LaZnHfAs3 (P21/m)

The starting structure is a calculated one from the Alexandria database (agm005037023).

Method
The geometry is from r2SCAN (VASP, 450 eV cutoff) under symmetry constraints. Values from PBEsol (VASP) and the machine-learned potential PET-MAD-S 1.6 follow a separate relaxation.

Computing times, on virtual CPUs of a shared AMD EPYC server
Method | k-points | One run
r2SCAN (VASP) | 4×8×4 | 5 min on 16 CPUs
PBEsol (VASP) | 4×8×4 | 2.8 min on 6 CPUs
MS-B86bl (VASP) | 4×8×4 | 19 min on 8 CPUs
HSE06 (VASP) | 4×8×4 | 59 min on 16 CPUs
PET-MAD-S 1.6 | n/a | under 1 s on 1 CPU
One run is the wall time to compute the 12-atom cell from scratch, at fixed geometry with those k-points, plus any analysis of its bands, orbitals and charges, which differs between methods. HSE06 (VASP) takes its exact exchange from every second k-point along each axis.

The density of states is a broadened average over interpolated bands, and can be 20% or more from the value at the Fermi level itself. The k-mesh alone can make changes of about 3% in the density of states, so its trend here is hardly resolved.

Structure
The crystal is monoclinic, P21/m (No. 11), with a = 8.062 Å, b = 3.969 Å, c = 8.930 Å, β = 105.3°. Its sites are Zn 2e (0.091, 3/4, 0.591); As 2e (0.899, 1/4, 0.131), 2e (0.448, 1/4, 0.162), 2e (0.247, 1/4, 0.525); La 2e (0.201, 3/4, 0.240); Hf 2e (0.328, 1/4, 0.851).

Stability
At 0 K, PET-MAD-S 1.6 finds no imaginary vibration in a supercell of 24 atoms.

Properties
Formation energy (eV/atom): r2SCAN gives −1.114, PBEsol gives −0.929, PET-MAD-S 1.6 gives −1.104
Volume per atom (Å³): r2SCAN gives 22.97, PBEsol gives 22.01, PET-MAD-S 1.6 gives 22.98
Bulk modulus (GPa): PET-MAD-S 1.6 gives 69
Density of states within 0.4 eV of E_F (states/eV per atom): r2SCAN gives 0.11, PBEsol gives 0.15

It has no band gap in r2SCAN, and the states at the Fermi level are mainly As p and Hf d. It has none in HSE06 either. r2SCAN in the program GPAW has no result, as it didn't converge within the allowed steps. PBEsol in the program GPAW has no result, as it didn't converge within the allowed steps.